Crystal record: Hf3ZrSe6Te2 (Pm)

The starting structure is that of HfSe2 (P-3m1), with 1/4 of the Hf replaced by Zr and 1/4 of the Se replaced by Te in one ordered arrangement.

PBE+D3(BJ): plane-wave DFT (VASP), gave the structure
r2SCAN+rVV10: meta-GGA DFT (VASP), relaxed for itself

Computing times, on virtual CPUs of a shared server
Method | k-points | One run
PBE+D3(BJ) (VASP) | 5×9×3 | 3.1 min on 4 CPUs
r2SCAN+rVV10 (VASP) | 5×9×3 | 3 min on 16 CPUs
HSEsol (VASP) | 3×5×2 | 7.8 min on 16 CPUs
One run is the wall time to compute the 12-atom cell from scratch, at fixed geometry with those k-points, plus any analysis of its bands, orbitals and charges, which differs between methods.

Spin-orbit coupling is left out of the properties listed below, though the crystal holds Te.

The crystal is monoclinic (Pm). Its primitive cell in fractional coordinates:
a, b, c = 6.509, 3.756, 12.549 Å; α, β, γ = 90°, 90.27°, 90°
Se 0.6682 0 0.126
Se 0.6711 0 0.6279
Se 0.3299 0 0.3765
Se 0.1679 0.5 0.1296
Se 0.3322 0 0.8774
Se 0.1647 0.5 0.6306
Zr 0.4959 0.5 0.5039
Te 0.833 0.5 0.3562
Te 0.8319 0.5 0.8566
Hf 0.0048 0 0.0059
Hf 0.005 0 0.5063
Hf 0.4954 0.5 0.0031

Zr has 5 Se at 2.69 and 1 Te at 2.88 Å.

Method | Band gap (eV) | Formation energy (eV/atom) | Volume per atom (Å³)
PBE+D3(BJ) | 0.00 | −1.203 | 25.56
r2SCAN+rVV10 | 0.17 | n/a | 27.01

It has no band gap in PBE+D3(BJ).